Relaxed structures: La2OsRhSi4

A uniaxial stress strained La2OsRhSi4 along [100]. Positive strain is tensile. Indices refer to the conventional cell of the ordered crystal (Amm2). The atoms and the rest of the lattice relaxed, so that the only stress is the imposed one.

La2OsRhSi4 (Amm2), -2% uniaxial strain along [100], relaxed in r2SCAN (VASP):
{"group": "Pm", "cell": {"a": 4.308, "b": 4.051, "c": 8.945, "beta": 103.93}, "sites": [["La", "1a", 0.0012, 0, 0.0029], ["La", "1b", 0.2071, 0.5, 0.4136], ["Os", "1a", 0.3524, 0, 0.7047], ["Rh", "1b", 0.8558, 0.5, 0.7116], ["Si", "1a", 0.641, 0, 0.2814], ["Si", "1a", 0.7876, 0, 0.5751], ["Si", "1b", 0.421, 0.5, 0.842], ["Si", "1b", 0.5664, 0.5, 0.1334]]}

La2OsRhSi4 (Amm2), -2% uniaxial strain along [100], relaxed in PBEsol (GPAW):
{"group": "Pm", "cell": {"a": 4.263, "b": 4.029, "c": 8.884, "beta": 103.88}, "sites": [["La", "1a", 0.0016, 0, 0.0035], ["La", "1b", 0.2067, 0.5, 0.4131], ["Os", "1a", 0.3522, 0, 0.7044], ["Rh", "1b", 0.856, 0.5, 0.712], ["Si", "1a", 0.6412, 0, 0.2818], ["Si", "1a", 0.7861, 0, 0.5721], ["Si", "1b", 0.4223, 0.5, 0.8447], ["Si", "1b", 0.5664, 0.5, 0.1333]]}

La2OsRhSi4 (Amm2), -1% uniaxial strain along [100], relaxed in r2SCAN (VASP):
{"group": "Pm", "cell": {"a": 4.292, "b": 4.092, "c": 8.918, "beta": 103.92}, "sites": [["La", "1a", 0.001, 0, 0.0025], ["La", "1b", 0.2072, 0.5, 0.414], ["Os", "1a", 0.353, 0, 0.706], ["Rh", "1b", 0.8552, 0.5, 0.7104], ["Si", "1a", 0.6405, 0, 0.2805], ["Si", "1a", 0.7876, 0, 0.5751], ["Si", "1b", 0.4209, 0.5, 0.8419], ["Si", "1b", 0.567, 0.5, 0.1345]]}

La2OsRhSi4 (Amm2), -1% uniaxial strain along [100], relaxed in PBEsol (GPAW):
{"group": "Pm", "cell": {"a": 4.247, "b": 4.071, "c": 8.857, "beta": 103.87}, "sites": [["La", "1a", 0.0013, 0, 0.0029], ["La", "1b", 0.2069, 0.5, 0.4136], ["Os", "1a", 0.3529, 0, 0.7057], ["Rh", "1b", 0.8553, 0.5, 0.7107], ["Si", "1a", 0.6407, 0, 0.2809], ["Si", "1a", 0.7861, 0, 0.5722], ["Si", "1b", 0.4222, 0.5, 0.8445], ["Si", "1b", 0.5669, 0.5, 0.1342]]}

La2OsRhSi4 (Amm2), +1% uniaxial strain along [100], relaxed in r2SCAN (VASP):
{"group": "Pm", "cell": {"a": 4.262, "b": 4.175, "c": 8.874, "beta": 103.89}, "sites": [["La", "1a", 0.0007, 0, 0.0015], ["La", "1b", 0.2075, 0.5, 0.4148], ["Os", "1a", 0.3542, 0, 0.7083], ["Rh", "1b", 0.8541, 0.5, 0.7082], ["Si", "1a", 0.6395, 0, 0.2793], ["Si", "1a", 0.7876, 0, 0.5752], ["Si", "1b", 0.4209, 0.5, 0.8417], ["Si", "1b", 0.5679, 0.5, 0.1357]]}

La2OsRhSi4 (Amm2), +1% uniaxial strain along [100], relaxed in PBEsol (GPAW):
{"group": "Pm", "cell": {"a": 4.215, "b": 4.153, "c": 8.812, "beta": 103.83}, "sites": [["La", "1a", 0.0008, 0, 0.0018], ["La", "1b", 0.2074, 0.5, 0.4146], ["Os", "1a", 0.3541, 0, 0.708], ["Rh", "1b", 0.8542, 0.5, 0.7085], ["Si", "1a", 0.6399, 0, 0.2796], ["Si", "1a", 0.7862, 0, 0.5723], ["Si", "1b", 0.4222, 0.5, 0.8443], ["Si", "1b", 0.5677, 0.5, 0.1356]]}

La2OsRhSi4 (Amm2), +2% uniaxial strain along [100], relaxed in r2SCAN (VASP):
{"group": "Pm", "cell": {"a": 4.247, "b": 4.216, "c": 8.85, "beta": 103.88}, "sites": [["La", "1a", 0.0006, 0, 0.0011], ["La", "1b", 0.2075, 0.5, 0.4151], ["Os", "1a", 0.3547, 0, 0.7093], ["Rh", "1b", 0.8536, 0.5, 0.7073], ["Si", "1a", 0.6387, 0, 0.2782], ["Si", "1a", 0.7875, 0, 0.5751], ["Si", "1b", 0.4209, 0.5, 0.8418], ["Si", "1b", 0.5687, 0.5, 0.1369]]}

La2OsRhSi4 (Amm2), +2% uniaxial strain along [100], relaxed in PBEsol (GPAW):
{"group": "Pm", "cell": {"a": 4.2, "b": 4.194, "c": 8.789, "beta": 103.82}, "sites": [["La", "1a", 0.0006, 0, 0.0014], ["La", "1b", 0.2075, 0.5, 0.415], ["Os", "1a", 0.3546, 0, 0.7091], ["Rh", "1b", 0.8537, 0.5, 0.7075], ["Si", "1a", 0.6393, 0, 0.2787], ["Si", "1a", 0.7861, 0, 0.5722], ["Si", "1b", 0.4222, 0.5, 0.8444], ["Si", "1b", 0.5683, 0.5, 0.1365]]}

La2OsRhSi4 (Amm2), +2% uniaxial strain along [100], other dimensions held, relaxed in r2SCAN (VASP):
{"group": "Pm", "cell": {"a": 4.277, "b": 4.216, "c": 8.893, "beta": 103.91}, "sites": [["La", "1a", 0.0005, 0, 0.001], ["La", "1b", 0.2076, 0.5, 0.4152], ["Os", "1a", 0.3545, 0, 0.7089], ["Rh", "1b", 0.8538, 0.5, 0.7076], ["Si", "1a", 0.639, 0, 0.2786], ["Si", "1a", 0.7881, 0, 0.5761], ["Si", "1b", 0.4205, 0.5, 0.8409], ["Si", "1b", 0.5684, 0.5, 0.1364]]}

La2OsRhSi4 (Amm2), +2% uniaxial strain along [100], other dimensions held, relaxed in PBEsol (GPAW):
{"group": "Pm", "cell": {"a": 4.231, "b": 4.194, "c": 8.834, "beta": 103.85}, "sites": [["La", "1a", 0.0005, 0, 0.0013], ["La", "1b", 0.2076, 0.5, 0.4151], ["Os", "1a", 0.3544, 0, 0.7086], ["Rh", "1b", 0.8539, 0.5, 0.7079], ["Si", "1a", 0.6395, 0, 0.2792], ["Si", "1a", 0.7867, 0, 0.5733], ["Si", "1b", 0.4217, 0.5, 0.8434], ["Si", "1b", 0.568, 0.5, 0.136]]}
